Relaxed structures from a DFT study of N on Si's site in Si (Fd-3m)

They can include metastable forms and reference structures, such as a clean host or a free molecule. Learned potentials proposed many of the starting structures, and made any amorphous part.

A periodic cell (NSi53, charge +1), relaxed in r2SCAN with forces of up to 0.18 eV/Å left:
54
Lattice="8.1665 -8.1665 0 8.1665 0 8.1665 0 -8.1665 8.1665" pbc="T T T"
Si 7.663 -6.295 1.854
Si 1.871 -0.508 1.859
Si 4.763 -3.402 2.038
Si 8.828 -10.165 3.357
Si 6.169 -7.5 3.356
Si 3.404 -4.762 3.4
Si 7.482 -8.848 4.76
Si 4.771 -6.111 4.756
Si 10.213 -6.119 4.761
Si 2.054 -3.394 4.754
Si 7.476 -3.407 4.756
Si 4.758 -0.692 4.755
Si 6.125 -10.209 6.123
Si 11.566 -10.203 6.129
Si 8.848 -7.485 6.12
Si 6.13 -4.766 6.128
Si 8.822 -12.981 6.173
Si 3.352 -7.511 6.172
Si 7.488 -11.559 7.478
Si 4.773 -8.847 7.478
Si 10.207 -8.841 7.48
Si 7.49 -6.127 7.48
Si 12.925 -6.122 7.479
Si 4.765 -3.402 7.47
Si 10.209 -3.41 7.478
Si 7.656 -0.508 7.648
Si 1.868 -6.297 7.654
N 8.849 -15.653 8.85
Si 6.175 -12.974 8.821
Si 3.356 -10.16 8.819
Si 8.851 -10.205 8.848
Si 6.126 -7.483 8.848
Si 11.57 -7.487 8.849
Si 8.845 -4.764 8.848
Si 11.524 -12.975 8.874
Si 14.335 -10.164 8.873
Si 10.212 -11.558 10.207
Si 7.487 -8.845 10.199
Si 12.923 -8.848 10.209
Si 4.774 -6.121 10.208
Si 10.209 -6.125 10.201
Si 7.483 -3.411 10.207
Si 11.527 -15.634 11.523
Si 8.866 -12.971 11.522
Si 14.286 -12.924 11.577
Si 6.125 -10.208 11.566
Si 11.575 -10.213 11.576
Si 8.847 -7.485 11.567
Si 12.931 -11.568 12.931
Si 10.21 -8.847 12.914
Si 7.486 -6.122 12.914
Si 14.34 -15.625 14.335
Si 11.572 -12.928 14.291
Si 8.874 -10.156 14.338

A periodic cell (NSi53, charge -1), relaxed in r2SCAN with forces of up to 0.17 eV/Å left:
54
Lattice="8.1665 -8.1665 0 8.1665 0 8.1665 0 -8.1665 8.1665" pbc="T T T"
Si 1.904 -0.546 1.718
Si 7.468 -6.083 2.032
Si 4.708 -3.342 2.08
Si 8.847 -10.118 3.324
Si 6.101 -7.395 3.422
Si 3.366 -4.733 3.439
Si 7.465 -8.808 4.729
Si 10.172 -6.1 4.73
Si 4.708 -6.095 4.813
Si 2 -3.384 4.795
Si 7.453 -3.34 4.814
Si 4.741 -0.638 4.794
Si 6.148 -10.209 6.105
Si 11.558 -10.198 6.148
Si 8.836 -7.473 6.12
Si 8.819 -13.022 6.236
Si 3.362 -7.497 6.158
Si 6.096 -4.735 6.155
Si 7.453 -11.583 7.512
Si 4.773 -8.861 7.457
Si 10.194 -8.829 7.498
Si 7.474 -6.111 7.484
Si 12.954 -6.091 7.514
Si 4.744 -3.387 7.528
Si 10.229 -3.415 7.456
Si 1.873 -6.435 7.646
Si 7.804 -0.527 7.633
N 0.995 -7.813 8.554
Si 3.375 -10.18 8.824
Si 6.112 -7.486 8.843
Si 8.849 -4.751 8.842
Si 11.469 -13.016 8.87
Si 6.087 -12.885 8.932
Si 8.833 -10.208 8.857
Si 14.377 -10.116 8.863
Si 11.575 -7.47 8.857
Si 10.172 -11.584 10.229
Si 7.471 -8.838 10.214
Si 12.955 -8.808 10.225
Si 4.752 -6.126 10.213
Si 10.205 -6.107 10.213
Si 7.487 -3.394 10.211
Si 11.473 -15.652 11.488
Si 11.578 -10.208 11.541
Si 8.761 -12.893 11.596
Si 14.287 -12.927 11.571
Si 6.094 -10.166 11.605
Si 8.845 -7.48 11.575
Si 12.928 -11.562 12.92
Si 10.222 -8.856 12.906
Si 7.479 -6.119 12.935
Si 11.579 -12.954 14.272
Si 8.867 -10.171 14.32
Si 14.386 -15.631 14.4

A periodic cell (NSi53, charge -1, net moment 2 μB), relaxed in r2SCAN with forces of up to 0.13 eV/Å left:
54
Lattice="8.1665 -8.1665 0 8.1665 0 8.1665 0 -8.1665 8.1665" pbc="T T T"
Si 7.804 -6.249 1.868
Si 1.913 -0.366 1.868
Si 4.746 -3.421 2.001
Si 8.896 -10.113 3.334
Si 6.222 -7.437 3.336
Si 3.408 -4.76 3.423
Si 7.496 -8.838 4.748
Si 7.461 -3.451 4.715
Si 4.714 -0.705 4.716
Si 4.749 -6.151 4.778
Si 10.245 -6.088 4.786
Si 2.015 -3.419 4.776
Si 6.145 -10.184 6.147
Si 11.551 -10.218 6.129
Si 8.86 -7.472 6.124
Si 6.115 -4.78 6.131
Si 8.843 -13.017 6.253
Si 3.313 -7.487 6.254
Si 7.405 -0.766 7.354
Si 7.477 -11.568 7.502
Si 4.759 -8.856 7.503
Si 10.209 -8.84 7.49
Si 7.493 -6.124 7.491
Si 12.969 -6.121 7.49
Si 4.734 -3.43 7.481
Si 10.214 -3.366 7.49
Si 1.874 -6.288 7.794
Si 14.282 -10.217 8.839
Si 11.585 -7.477 8.85
Si 8.856 -4.748 8.85
Si 6.222 -13.008 8.886
Si 11.548 -12.949 8.877
Si 8.854 -10.207 8.867
Si 3.323 -10.114 8.89
Si 6.122 -7.477 8.867
N 9.147 -15.351 9.164
Si 10.239 -11.537 10.236
Si 7.486 -8.844 10.22
Si 12.971 -8.82 10.206
Si 4.791 -6.093 10.236
Si 10.215 -6.118 10.209
Si 7.512 -3.363 10.205
Si 6.101 -10.231 11.55
Si 11.544 -15.622 11.55
Si 8.879 -12.953 11.55
Si 14.333 -12.892 11.59
Si 11.607 -10.165 11.59
Si 8.852 -7.479 11.586
Si 12.956 -11.543 12.944
Si 10.214 -8.837 12.949
Si 7.495 -6.118 12.949
Si 14.251 -15.669 14.243
Si 8.833 -10.251 14.242
Si 11.605 -12.897 14.334

A periodic cell (NSi53, net moment 1 μB), relaxed in r2SCAN with forces of up to 0.17 eV/Å left:
54
Lattice="8.1665 -8.1665 0 8.1665 0 8.1665 0 -8.1665 8.1665" pbc="T T T"
Si 1.895 -0.532 1.729
Si 4.702 -3.339 2.084
Si 7.358 -5.988 2.157
Si 8.837 -10.128 3.322
Si 3.368 -4.741 3.432
Si 6.071 -7.459 3.45
Si 7.479 -8.826 4.745
Si 10.188 -6.113 4.744
Si 4.707 -6.092 4.815
Si 2.01 -3.381 4.783
Si 7.45 -3.341 4.817
Si 4.742 -0.647 4.784
Si 6.149 -10.219 6.106
Si 11.561 -10.2 6.139
Si 8.839 -7.475 6.125
Si 8.82 -13.021 6.217
Si 3.367 -7.515 6.156
Si 6.103 -4.742 6.153
Si 7.475 -11.577 7.501
Si 4.786 -8.863 7.459
Si 10.2 -8.835 7.489
Si 7.477 -6.115 7.484
Si 12.944 -6.111 7.501
Si 4.749 -3.387 7.514
Si 10.228 -3.426 7.458
Si 1.88 -6.423 7.641
Si 7.791 -0.521 7.636
N 0.941 -7.749 8.6
Si 3.372 -10.177 8.811
Si 6.118 -7.486 8.843
Si 8.85 -4.758 8.842
Si 11.483 -13.014 8.868
Si 6.065 -12.865 8.88
Si 8.838 -10.202 8.854
Si 14.375 -10.126 8.864
Si 11.567 -7.474 8.854
Si 10.189 -11.572 10.21
Si 7.476 -8.839 10.211
Si 12.939 -8.826 10.209
Si 4.762 -6.124 10.207
Si 10.204 -6.113 10.21
Si 7.487 -3.401 10.206
Si 11.488 -15.641 11.488
Si 11.584 -10.218 11.548
Si 8.82 -12.869 11.619
Si 14.292 -12.929 11.565
Si 6.101 -10.17 11.597
Si 8.848 -7.484 11.573
Si 12.936 -11.571 12.918
Si 10.224 -8.86 12.9
Si 7.482 -6.12 12.924
Si 11.585 -12.953 14.272
Si 8.881 -10.173 14.323
Si 14.384 -15.627 14.382

A periodic cell (NSi53, net moment 1 μB), relaxed in r2SCAN with forces of up to 0.23 eV/Å left:
54
Lattice="8.1665 -8.1665 0 8.1665 0 8.1665 0 -8.1665 8.1665" pbc="T T T"
Si 7.667 -6.293 1.852
Si 1.911 -0.542 1.852
Si 4.787 -3.42 2.052
Si 8.883 -10.185 3.357
Si 6.194 -7.491 3.361
Si 3.429 -4.784 3.418
Si 7.51 -8.868 4.746
Si 10.232 -6.145 4.746
Si 4.782 -6.146 4.779
Si 2.068 -3.432 4.779
Si 7.509 -3.414 4.778
Si 4.795 -0.702 4.777
Si 6.151 -10.225 6.12
Si 11.596 -10.231 6.136
Si 8.87 -7.506 6.122
Si 6.145 -4.78 6.136
Si 8.854 -13.015 6.192
Si 3.366 -7.526 6.192
Si 7.497 -11.589 7.485
Si 4.785 -8.88 7.486
Si 10.232 -8.865 7.485
Si 7.511 -6.145 7.485
Si 12.961 -6.136 7.486
Si 4.785 -3.425 7.496
Si 10.245 -3.421 7.484
Si 1.868 -6.343 7.667
Si 7.707 -0.505 7.661
N 8.874 -15.669 8.835
Si 6.19 -12.988 8.859
Si 11.532 -13.009 8.867
Si 3.384 -10.187 8.858
Si 8.871 -10.232 8.851
Si 14.374 -10.17 8.862
Si 6.144 -7.506 8.85
Si 11.598 -7.504 8.853
Si 8.874 -4.78 8.85
Si 10.228 -11.591 10.217
Si 7.509 -8.867 10.207
Si 12.963 -8.861 10.215
Si 4.784 -6.149 10.217
Si 10.235 -6.142 10.21
Si 7.513 -3.42 10.212
Si 11.551 -15.688 11.528
Si 8.854 -12.992 11.527
Si 14.313 -12.947 11.573
Si 6.15 -10.227 11.582
Si 11.598 -10.229 11.572
Si 8.872 -7.507 11.575
Si 12.954 -11.59 12.93
Si 10.236 -8.872 12.926
Si 7.507 -6.143 12.924
Si 11.593 -12.957 14.289
Si 14.38 -15.66 14.355
Si 8.885 -10.166 14.359

A periodic cell (NSi53, charge -1), relaxed in r2SCAN with forces of up to 0.22 eV/Å left:
54
Lattice="8.1665 -8.1665 0 8.1665 0 8.1665 0 -8.1665 8.1665" pbc="T T T"
Si 7.644 -6.264 1.826
Si 1.896 -0.531 1.829
Si 4.766 -3.4 2.044
Si 8.882 -10.159 3.346
Si 6.178 -7.449 3.344
Si 3.406 -4.761 3.416
Si 7.489 -8.845 4.729
Si 10.207 -6.125 4.727
Si 4.753 -6.132 4.776
Si 2.035 -3.415 4.776
Si 7.494 -3.388 4.774
Si 4.776 -0.672 4.774
Si 6.127 -10.203 6.11
Si 11.578 -10.215 6.127
Si 8.848 -7.484 6.11
Si 6.118 -4.755 6.127
Si 8.837 -12.997 6.192
Si 3.332 -7.492 6.192
Si 7.468 -11.576 7.479
Si 4.751 -8.864 7.48
Si 10.21 -8.846 7.475
Si 7.486 -6.123 7.475
Si 12.946 -6.107 7.478
Si 4.762 -3.404 7.503
Si 10.226 -3.391 7.477
Si 1.828 -6.33 7.663
Si 7.699 -0.472 7.655
N 8.845 -15.65 8.832
Si 8.844 -10.211 8.839
Si 14.357 -10.145 8.846
Si 6.118 -7.489 8.839
Si 11.578 -7.481 8.839
Si 8.852 -4.757 8.839
Si 6.167 -12.967 8.873
Si 11.502 -12.995 8.852
Si 3.362 -10.17 8.874
Si 10.198 -11.575 10.209
Si 7.483 -8.848 10.201
Si 12.944 -8.836 10.207
Si 4.753 -6.135 10.209
Si 10.215 -6.119 10.201
Si 7.496 -3.392 10.207
Si 11.519 -15.688 11.511
Si 8.813 -12.977 11.511
Si 14.292 -12.931 11.56
Si 6.125 -10.207 11.582
Si 11.57 -10.205 11.561
Si 8.849 -7.484 11.566
Si 12.932 -11.567 12.915
Si 10.21 -8.85 12.924
Si 7.482 -6.123 12.924
Si 11.569 -12.933 14.276
Si 14.361 -15.65 14.357
Si 8.851 -10.141 14.357

A periodic cell (NSi53, charge -1), relaxed in r2SCAN:
54
Lattice="8.1665 -8.1665 0 8.1665 0 8.1665 0 -8.1665 8.1665" pbc="T T T"
Si 7.807 -6.261 1.881
Si 1.905 -0.363 1.88
Si 4.736 -3.432 1.997
Si 8.847 -10.134 3.302
Si 6.199 -7.486 3.303
Si 3.385 -4.783 3.392
Si 7.477 -8.856 4.732
Si 4.736 -6.167 4.742
Si 1.999 -3.432 4.742
Si 7.447 -3.448 4.705
Si 4.716 -0.719 4.704
Si 10.227 -6.105 4.758
Si 6.12 -10.21 6.113
Si 11.538 -10.24 6.095
Si 8.846 -7.488 6.098
Si 6.093 -4.793 6.096
Si 8.822 -13.037 6.219
Si 3.296 -7.51 6.217
Si 4.706 -3.458 7.45
Si 7.445 -0.721 7.439
Si 7.469 -11.582 7.474
Si 4.748 -8.863 7.476
Si 10.199 -8.858 7.458
Si 12.948 -6.154 7.454
Si 7.475 -6.135 7.458
Si 10.178 -3.387 7.457
Si 1.891 -6.276 7.804
Si 6.206 -13.03 8.838
Si 8.844 -10.218 8.837
Si 14.252 -10.248 8.772
Si 3.303 -10.13 8.839
Si 6.113 -7.488 8.838
Si 11.567 -7.498 8.828
Si 8.834 -4.768 8.828
Si 11.547 -12.95 8.86
N 9.227 -15.275 9.242
Si 10.224 -11.55 10.214
Si 7.472 -8.861 10.19
Si 12.945 -8.865 10.166
Si 4.778 -6.11 10.213
Si 10.189 -6.144 10.185
Si 7.469 -3.388 10.167
Si 11.548 -15.641 11.538
Si 8.86 -12.949 11.537
Si 6.094 -10.239 11.53
Si 14.319 -12.922 11.573
Si 11.578 -10.178 11.575
Si 8.831 -7.5 11.568
Si 12.93 -11.569 12.913
Si 10.172 -8.868 12.942
Si 7.463 -6.159 12.942
Si 14.26 -15.73 14.258
Si 11.58 -12.918 14.308
Si 8.771 -10.238 14.259

A periodic cell (NSi127, charge +1), relaxed in r2SCAN:
128
Lattice="10.8887 -10.8887 0 10.8887 0 10.8887 0 -10.8887 10.8887" pbc="T T T"
Si 10.389 -9.027 1.862
Si 1.862 -0.5 1.863
Si 7.518 -6.157 2.043
Si 4.732 -3.371 2.043
Si 11.538 -12.867 3.339
Si 8.911 -10.239 3.339
Si 6.13 -7.49 3.399
Si 3.399 -4.758 3.399
Si 7.519 -8.849 4.73
Si 10.209 -6.158 4.73
Si 2.04 -3.37 4.73
Si 4.732 -0.68 4.73
Si 10.204 -11.573 4.775
Si 12.935 -8.842 4.775
Si 4.766 -6.123 4.764
Si 7.484 -3.405 4.764
Si 11.565 -15.652 6.126
Si 8.841 -12.936 6.13
Si 14.288 -12.926 6.117
Si 6.125 -10.212 6.126
Si 11.569 -10.208 6.126
Si 3.4 -7.488 6.128
Si 8.85 -7.49 6.117
Si 6.125 -4.764 6.123
Si 10.211 -14.288 7.49
Si 7.489 -11.566 7.49
Si 12.931 -11.57 7.486
Si 4.732 -8.845 7.518
Si 10.208 -8.847 7.485
Si 15.649 -8.85 7.49
Si 2.045 -6.157 7.518
Si 7.485 -6.124 7.482
Si 12.928 -6.128 7.49
Si 4.765 -3.404 7.482
Si 10.206 -3.371 7.518
Si 7.518 -0.684 7.518
Si 14.29 -15.656 8.85
Si 8.842 -15.648 8.842
Si 6.128 -12.935 8.842
Si 11.571 -12.928 8.849
Si 17.018 -12.928 8.85
Si 8.849 -10.206 8.849
Si 14.289 -10.21 8.849
Si 6.12 -7.487 8.849
Si 11.567 -7.488 8.849
Si 8.848 -4.759 8.85
Si 11.541 -18.436 8.908
Si 3.341 -10.237 8.909
Si 10.204 -17.004 10.204
Si 7.489 -14.288 10.211
Si 12.931 -14.292 10.208
Si 4.773 -11.573 10.205
Si 10.209 -11.568 10.208
Si 15.653 -11.57 10.208
Si 7.485 -8.846 10.208
Si 12.93 -8.848 10.209
Si 18.366 -8.843 10.204
Si 4.73 -6.158 10.208
Si 10.207 -6.124 10.208
Si 15.649 -6.128 10.211
Si 7.519 -3.369 10.209
Si 12.934 -3.412 10.205
Si 1.865 -9.023 10.386
Si 10.383 -0.505 10.384
Si 8.909 -18.436 11.541
Si 3.34 -12.867 11.54
N 11.569 -21.096 11.574
Si 14.229 -18.437 11.6
Si 6.125 -15.652 11.564
Si 11.569 -15.651 11.569
Si 17.013 -15.652 11.572
Si 8.85 -12.927 11.57
Si 14.29 -12.929 11.568
Si 19.798 -12.868 11.601
Si 6.126 -10.208 11.569
Si 11.569 -10.208 11.569
Si 17.012 -10.208 11.569
Si 8.848 -7.487 11.568
Si 14.289 -7.488 11.57
Si 11.569 -4.765 11.569
Si 12.935 -17.003 12.935
Si 10.209 -14.291 12.931
Si 15.65 -14.289 12.928
Si 7.486 -11.569 12.931
Si 12.93 -11.568 12.929
Si 18.363 -11.573 12.935
Si 4.775 -8.843 12.935
Si 10.209 -8.848 12.929
Si 15.653 -8.847 12.931
Si 7.488 -6.127 12.928
Si 12.93 -6.125 12.931
Si 10.204 -3.414 12.935
Si 14.228 -21.066 14.229
Si 11.6 -18.437 14.228
Si 17.018 -18.368 14.298
Si 8.851 -15.657 14.288
Si 19.73 -15.657 14.298
Si 14.297 -15.648 14.298
Si 6.12 -12.926 14.288
Si 11.569 -12.928 14.289
Si 17.009 -12.936 14.298
Si 8.849 -10.209 14.289
Si 14.289 -10.207 14.289
Si 11.57 -7.488 14.289
Si 15.654 -17.011 15.655
Si 12.927 -14.288 15.651
Si 18.372 -14.293 15.655
Si 10.208 -11.569 15.652
Si 15.65 -11.566 15.651
Si 7.489 -8.85 15.651
Si 12.931 -8.847 15.653
Si 10.211 -6.128 15.651
Si 17.013 -21.092 17.014
Si 14.297 -18.368 17.018
Si 19.73 -18.369 17.01
Si 11.573 -15.652 17.014
Si 17.014 -15.652 17.015
Si 8.85 -12.928 17.016
Si 14.297 -12.935 17.011
Si 11.569 -10.208 17.013
Si 18.373 -17.012 18.374
Si 15.654 -14.293 18.374
Si 12.934 -11.573 18.366
Si 10.204 -8.843 18.366
Si 17.01 -18.369 19.731
Si 14.297 -15.656 19.731
Si 19.796 -21.068 19.796
Si 11.598 -12.869 19.797

A periodic cell (NSi127, charge -1), relaxed in r2SCAN with forces of up to 0.18 eV/Å left:
128
Lattice="10.8887 -10.8887 0 10.8887 0 10.8887 0 -10.8887 10.8887" pbc="T T T"
Si 1.91 -0.551 1.703
Si 10.208 -8.844 2.035
Si 4.735 -3.374 2.048
Si 7.448 -6.086 2.066
Si 11.557 -12.816 3.284
Si 8.836 -10.119 3.415
Si 6.1 -7.461 3.43
Si 3.382 -4.738 3.413
Si 10.191 -11.533 4.727
Si 12.893 -8.827 4.728
Si 2.013 -3.335 4.722
Si 4.695 -0.653 4.721
Si 7.454 -8.825 4.798
Si 4.732 -6.103 4.79
Si 10.187 -6.091 4.8
Si 7.463 -3.371 4.789
Si 11.568 -15.645 6.134
Si 8.862 -12.917 6.105
Si 14.274 -12.914 6.123
Si 6.1 -10.196 6.15
Si 11.557 -10.196 6.11
Si 6.106 -4.746 6.147
Si 3.382 -7.479 6.155
Si 8.823 -7.461 6.151
Si 10.2 -14.286 7.491
Si 7.492 -11.566 7.473
Si 12.914 -11.553 7.487
Si 4.736 -8.844 7.518
Si 10.199 -8.838 7.486
Si 15.648 -8.84 7.491
Si 7.463 -6.103 7.521
Si 12.928 -6.131 7.473
Si 4.747 -3.387 7.506
Si 10.205 -3.375 7.518
Si 2.014 -6.168 7.557
Si 7.53 -0.654 7.558
Si 6.152 -12.946 8.831
Si 8.841 -10.204 8.848
Si 11.566 -7.481 8.847
Si 8.861 -15.669 8.858
Si 14.276 -15.657 8.868
Si 11.564 -12.925 8.854
Si 17.018 -12.915 8.868
Si 3.391 -10.237 8.86
Si 14.286 -10.203 8.854
Si 6.098 -7.479 8.871
Si 8.839 -4.738 8.871
Si 11.557 -18.492 8.97
Si 10.185 -17.048 10.246
Si 7.491 -14.304 10.213
Si 12.914 -14.293 10.227
Si 4.785 -11.595 10.183
Si 10.2 -11.565 10.216
Si 15.653 -11.553 10.227
Si 7.476 -8.846 10.212
Si 12.926 -8.839 10.216
Si 18.41 -8.824 10.247
Si 4.696 -6.17 10.242
Si 10.207 -6.116 10.213
Si 15.665 -6.13 10.213
Si 12.957 -3.424 10.184
Si 7.531 -3.336 10.241
Si 10.547 -0.547 10.348
Si 1.904 -9.185 10.351
N 1.081 -10.614 11.18
Si 3.395 -12.923 11.54
Si 14.172 -18.493 11.585
Si 11.557 -15.668 11.583
Si 6.098 -15.625 11.583
Si 17.008 -15.647 11.573
Si 8.841 -12.931 11.576
Si 14.286 -12.925 11.577
Si 19.854 -12.814 11.584
Si 6.113 -10.214 11.565
Si 11.565 -10.204 11.577
Si 17.03 -10.196 11.582
Si 8.842 -7.482 11.57
Si 14.293 -7.48 11.576
Si 11.575 -4.753 11.565
Si 8.829 -18.354 11.662
Si 10.198 -14.293 12.942
Si 15.65 -14.287 12.939
Si 7.475 -11.567 12.935
Si 12.926 -11.565 12.942
Si 4.754 -8.847 12.931
Si 10.203 -8.841 12.937
Si 15.655 -8.838 12.941
Si 7.482 -6.122 12.934
Si 12.929 -6.115 12.934
Si 10.208 -3.395 12.932
Si 12.895 -17.048 12.954
Si 18.412 -11.533 12.952
Si 14.175 -21.084 14.173
Si 11.479 -18.36 14.305
Si 17.008 -18.378 14.292
Si 14.282 -15.67 14.278
Si 8.822 -15.628 14.319
Si 19.739 -15.649 14.291
Si 6.098 -12.91 14.301
Si 11.564 -12.931 14.3
Si 17.033 -12.919 14.278
Si 8.842 -10.208 14.297
Si 14.293 -10.202 14.299
Si 11.57 -7.481 14.297
Si 12.929 -14.305 15.648
Si 18.379 -14.286 15.65
Si 15.666 -11.567 15.648
Si 15.647 -17.017 15.65
Si 10.205 -11.566 15.665
Si 7.481 -8.846 15.661
Si 12.928 -8.844 15.665
Si 10.207 -6.121 15.661
Si 17.006 -21.098 17.024
Si 14.28 -18.39 16.994
Si 19.739 -18.378 17.023
Si 17.022 -15.66 17.005
Si 11.558 -15.626 17.039
Si 8.841 -12.911 17.042
Si 14.308 -12.946 16.988
Si 11.575 -10.213 17.028
Si 18.378 -17.016 18.381
Si 15.663 -14.302 18.365
Si 12.957 -11.595 18.356
Si 10.209 -8.848 18.391
Si 17.032 -18.388 19.748
Si 14.308 -15.679 19.719
Si 11.599 -12.921 19.747
Si 19.853 -21.085 19.858

A periodic cell (NSi127, net moment 1 μB), relaxed in r2SCAN with forces of up to 0.17 eV/Å left:
128
Lattice="10.8887 -10.8887 0 10.8887 0 10.8887 0 -10.8887 10.8887" pbc="T T T"
Si 1.896 -0.535 1.726
Si 7.442 -6.081 2.077
Si 4.729 -3.368 2.05
Si 10.093 -8.729 2.154
Si 11.563 -12.827 3.299
Si 8.803 -10.179 3.447
Si 6.093 -7.461 3.432
Si 3.38 -4.738 3.413
Si 10.202 -11.549 4.747
Si 12.91 -8.841 4.747
Si 2.021 -3.34 4.73
Si 4.7 -0.66 4.731
Si 7.444 -8.817 4.806
Si 4.729 -6.1 4.79
Si 10.176 -6.082 4.807
Si 7.46 -3.367 4.791
Si 11.567 -15.649 6.137
Si 8.854 -12.924 6.117
Si 14.276 -12.916 6.13
Si 11.556 -10.196 6.126
Si 6.106 -4.746 6.146
Si 6.094 -10.204 6.159
Si 3.38 -7.48 6.154
Si 8.823 -7.462 6.157
Si 10.203 -14.288 7.489
Si 7.491 -11.565 7.481
Si 12.917 -11.556 7.491
Si 4.729 -8.842 7.521
Si 10.197 -8.836 7.493
Si 15.649 -8.842 7.489
Si 7.462 -6.101 7.519
Si 12.926 -6.131 7.481
Si 4.749 -3.388 7.505
Si 10.202 -3.368 7.52
Si 2.018 -6.163 7.551
Si 7.522 -0.657 7.551
Si 6.145 -12.944 8.836
Si 8.854 -15.662 8.855
Si 14.274 -15.655 8.868
Si 11.56 -12.925 8.855
Si 17.015 -12.914 8.867
Si 3.379 -10.239 8.871
Si 8.839 -10.201 8.855
Si 14.285 -10.2 8.856
Si 6.1 -7.481 8.87
Si 11.561 -7.479 8.856
Si 8.841 -4.74 8.87
Si 11.552 -18.487 8.959
Si 10.2 -17.028 10.229
Si 7.491 -14.298 10.214
Si 12.917 -14.286 10.222
Si 4.785 -11.587 10.188
Si 10.2 -11.563 10.216
Si 15.647 -11.557 10.222
Si 7.476 -8.841 10.216
Si 12.924 -8.839 10.215
Si 18.39 -8.839 10.23
Si 4.703 -6.163 10.23
Si 10.202 -6.115 10.216
Si 15.659 -6.13 10.214
Si 12.95 -3.425 10.187
Si 7.523 -3.343 10.23
Si 1.89 -9.16 10.36
Si 10.521 -0.531 10.357
N 0.974 -10.502 11.284
Si 3.381 -12.91 11.537
Si 14.185 -18.483 11.584
Si 8.801 -18.328 11.603
Si 11.556 -15.653 11.584
Si 6.093 -15.621 11.58
Si 17.005 -15.647 11.575
Si 8.838 -12.926 11.579
Si 14.286 -12.925 11.582
Si 19.842 -12.826 11.582
Si 6.114 -10.21 11.572
Si 11.563 -10.203 11.578
Si 17.014 -10.196 11.584
Si 8.84 -7.48 11.578
Si 14.286 -7.478 11.58
Si 11.57 -4.753 11.572
Si 12.91 -17.027 12.937
Si 10.196 -14.285 12.943
Si 15.65 -14.288 12.938
Si 7.476 -11.562 12.937
Si 12.924 -11.563 12.94
Si 18.389 -11.55 12.937
Si 4.753 -8.845 12.934
Si 10.203 -8.842 12.937
Si 15.646 -8.835 12.943
Si 7.478 -6.117 12.934
Si 12.923 -6.115 12.937
Si 10.206 -3.392 12.934
Si 14.187 -21.09 14.188
Si 17.009 -18.375 14.294
Si 11.539 -18.329 14.337
Si 14.286 -15.663 14.289
Si 8.821 -15.62 14.321
Si 19.735 -15.648 14.294
Si 6.098 -12.907 14.302
Si 11.562 -12.926 14.302
Si 17.023 -12.925 14.289
Si 8.84 -10.202 14.301
Si 14.286 -10.201 14.302
Si 11.562 -7.479 14.301
Si 12.925 -14.298 15.648
Si 15.658 -11.564 15.649
Si 15.65 -17.016 15.652
Si 18.376 -14.289 15.652
Si 10.201 -11.563 15.662
Si 7.478 -8.844 15.661
Si 12.923 -8.841 15.662
Si 10.205 -6.117 15.662
Si 17.008 -21.095 17.025
Si 14.285 -18.382 17.006
Si 19.735 -18.374 17.021
Si 17.018 -15.658 17.012
Si 11.563 -15.623 17.047
Si 8.84 -12.908 17.043
Si 14.304 -12.944 16.997
Si 11.569 -10.209 17.025
Si 18.376 -17.015 18.379
Si 15.66 -14.299 18.368
Si 12.948 -11.586 18.353
Si 10.205 -8.845 18.384
Si 17.023 -18.382 19.744
Si 14.306 -15.674 19.724
Si 19.846 -21.082 19.846
Si 11.601 -12.908 19.759

A periodic cell (NSi53, net moment 1 μB), relaxed in r2SCAN with forces of up to 0.16 eV/Å left:
54
Lattice="8.1665 -8.1665 0 8.1665 0 8.1665 0 -8.1665 8.1665" pbc="T T T"
Si 7.792 -6.262 1.889
Si 1.901 -0.374 1.883
Si 4.736 -3.429 2
Si 8.841 -10.129 3.321
Si 6.2 -7.488 3.324
Si 3.39 -4.773 3.401
Si 7.483 -8.849 4.748
Si 4.745 -6.16 4.742
Si 7.44 -3.46 4.697
Si 2.005 -3.419 4.743
Si 4.703 -0.723 4.697
Si 10.231 -6.1 4.778
Si 6.132 -10.199 6.128
Si 11.539 -10.234 6.106
Si 8.849 -7.481 6.114
Si 6.094 -4.79 6.106
Si 8.826 -13.021 6.217
Si 3.31 -7.506 6.217
Si 7.349 -0.816 7.335
Si 7.48 -11.573 7.477
Si 4.76 -8.851 7.478
Si 10.201 -8.856 7.466
Si 7.476 -6.129 7.466
Si 12.943 -6.143 7.471
Si 4.707 -3.457 7.458
Si 10.189 -3.389 7.472
Si 1.886 -6.282 7.784
Si 6.208 -13.012 8.834
Si 14.243 -10.254 8.829
Si 8.848 -10.213 8.847
Si 3.316 -10.12 8.831
Si 6.119 -7.481 8.848
Si 11.563 -7.492 8.835
Si 8.838 -4.766 8.835
Si 11.54 -12.955 8.882
N 9.136 -15.365 9.149
Si 10.228 -11.542 10.222
Si 7.475 -8.857 10.194
Si 12.937 -8.846 10.184
Si 4.787 -6.105 10.22
Si 10.197 -6.134 10.191
Si 7.486 -3.395 10.184
Si 11.542 -15.619 11.542
Si 8.879 -12.952 11.541
Si 6.094 -10.234 11.53
Si 14.316 -12.91 11.585
Si 11.587 -10.178 11.586
Si 8.835 -7.493 11.564
Si 12.94 -11.558 12.931
Si 10.187 -8.849 12.932
Si 7.481 -6.143 12.932
Si 14.237 -15.683 14.229
Si 8.812 -10.259 14.23
Si 11.59 -12.908 14.319
